Relaxed structures: Sr4Bi2O

In Sr4Bi2O, every Bi atom was replaced by As or Sb. Each began in the structure of Sr4Bi2O, and the atoms and the lattice relaxed within its symmetry.

Sr4Bi2O (I4mm), relaxed in TM (VASP):
{"group": "I4mm", "cell": {"a": 5.009, "c": 17.437}, "sites": [["Bi", "2a", 0, 0, 0.1972], ["Bi", "2a", 0, 0, 0.4754], ["O", "2a", 0, 0, 0.8388], ["Sr", "2a", 0, 0, 0.0019], ["Sr", "2a", 0, 0, 0.6689], ["Sr", "4b", 0, 0.5, 0.3365]]}

Sr4As2O (I4mm), relaxed in PBEsol (our DFT code):
{"group": "I4mm", "cell": {"a": 4.804, "c": 16.189}, "sites": [["As", "2a", 0, 0, 0.2004], ["As", "2a", 0, 0, 0.4722], ["O", "2a", 0, 0, 0.8381], ["Sr", "2a", 0, 0, 0.009], ["Sr", "2a", 0, 0, 0.6626], ["Sr", "4b", 0, 0.5, 0.3364]]}

Sr4As2O (started in I4mm), relaxed in TM (VASP):
{"group": "I4/mmm", "cell": {"a": 4.84, "c": 16.289}, "sites": [["As", "4e", 0, 0, 0.1357], ["O", "2b", 0, 0, 0.5], ["Sr", "4c", 0, 0.5, 0], ["Sr", "4e", 0, 0, 0.3267]]}

Sr4As2O (I4mm), relaxed in PBEsol+D3 (SIESTA):
{"group": "I4mm", "cell": {"a": 4.789, "c": 16.021}, "sites": [["As", "2a", 0, 0, 0.2003], ["As", "2a", 0, 0, 0.4727], ["O", "2a", 0, 0, 0.8365], ["Sr", "2a", 0, 0, 0.0088], ["Sr", "2a", 0, 0, 0.6641], ["Sr", "4b", 0, 0.5, 0.3365]]}

Sr4Sb2O (I4mm), held on the lattice of Sr4Bi2O, relaxed in PBEsol (our DFT code):
{"group": "I4mm", "cell": {"a": 4.962, "c": 17.525}, "sites": [["O", "2a", 0, 0, 0.8511], ["Sb", "2a", 0, 0, 0.1988], ["Sb", "2a", 0, 0, 0.4724], ["Sr", "2a", 0, 0, 0.6595], ["Sr", "2a", 0, 0, 0.999], ["Sr", "4b", 0, 0.5, 0.3373]]}

Sr4Sb2O (I4mm), held on the lattice of Sr4Bi2O, relaxed in r2SCAN (our DFT code):
{"group": "I4mm", "cell": {"a": 5.015, "c": 17.692}, "sites": [["O", "2a", 0, 0, 0.8497], ["Sb", "2a", 0, 0, 0.1989], ["Sb", "2a", 0, 0, 0.4727], ["Sr", "2a", 0, 0, 0.6601], ["Sr", "2a", 0, 0, 0.9993], ["Sr", "4b", 0, 0.5, 0.3373]]}

Sr4Sb2O (I4mm), held on the lattice of Sr4Bi2O, relaxed in TM (VASP):
{"group": "I4mm", "cell": {"a": 5.009, "c": 17.436}, "sites": [["O", "2a", 0, 0, 0.8441], ["Sb", "2a", 0, 0, 0.1987], ["Sb", "2a", 0, 0, 0.4732], ["Sr", "2a", 0, 0, 0.0013], ["Sr", "2a", 0, 0, 0.6644], ["Sr", "4b", 0, 0.5, 0.3367]]}

Sr4Sb2O (I4mm), held on the lattice of Sr4Bi2O, relaxed in PBEsol+D3 (SIESTA):
{"group": "I4mm", "cell": {"a": 4.94, "c": 17.112}, "sites": [["O", "2a", 0, 0, 0.8422], ["Sb", "2a", 0, 0, 0.1977], ["Sb", "2a", 0, 0, 0.4744], ["Sr", "2a", 0, 0, 0.0011], ["Sr", "2a", 0, 0, 0.6664], ["Sr", "4b", 0, 0.5, 0.3367]]}
